Crystal record: NaLiK2S2 (C2)

NaLiK2S2 was modelled from NaLiH2S2 (C2) by replacing H by K.

The geometry is from PBEsol (Quantum ESPRESSO, 45 Ry cutoff) under symmetry constraints. Single-point runs followed with the hybrid HSE06 (VASP). Values from the machine-learned potential PET-OMAD-S follow a separate relaxation.

Computing times, on virtual CPUs of a shared Intel Xeon server
Method | k-points | One run
PBEsol (Quantum ESPRESSO) | 5×5×3 | 2.9 min on 1 CPU
r2SCAN (VASP) | 5×5×3 | not given
MS-PBEl (VASP) | 5×5×3 | not given
B1WC (VASP) | 3×3×2 | not given
HSE06 (VASP) | 4×4×3 | not given
PET-OMAD-S | n/a | under 1 s on 1 CPU
One run is the wall time to compute the 6-atom cell from scratch, at fixed geometry with those k-points, plus any analysis of its bands, orbitals and charges, which differs between methods. Semilocal runs correct the energies, forces and stresses of HSE06 (VASP) for a coarse k-mesh, and a single run's time leaves them out.

An atom moved by 1.1 Å as the cell relaxed, so its bonds may not be those that it was built with. The cell's proportions changed by 45% as it relaxed. A machine-learned potential finds that this structure, once disturbed, distorts and gains at least 76 meV per atom. The formation energy's elemental references include the S8 molecule. The HSE06 k-mesh is coarse, which can put its gap about 0.05 eV off.

The crystal is monoclinic (C2). Its primitive cell in POSCAR format:
NaLiK2S2
1.0
3.7578 -3.1192 0.2832
3.7578 3.1192 0.2832
0.3175 0 6.446
K Li Na S
2 1 1 2
Direct
0.5544 0.7352 0.2672
0.2648 0.4456 0.7328
0.8809 0.1191 0.5
0.0503 0.9497 0
0.1303 0.3466 0.2472
0.6534 0.8697 0.7528

Property | Method and value
Band gap (eV) | PBEsol gives 2.22, HSE06 gives 3.33
Formation energy (eV/atom) | PBEsol gives −0.992, PET-OMAD-S gives −0.992
Volume per atom (Å³) | PBEsol gives 25.09, PET-OMAD-S gives 25.33
Harmonic-mean electron mass (m_e) | PBEsol gives 0.307, HSE06 gives 0.325
Harmonic-mean hole mass (m_e) | PBEsol gives 0.93, HSE06 gives 1.03

In PBEsol the gap is direct; the valence edge is mainly S p; the conduction edge is mainly K s, S s and Na s. MS-PBEl in the program VASP disagrees on the volume per atom, giving 27.79 Å³.

At 0 K, PET-OMAD-S finds almost no stiffness against one strain.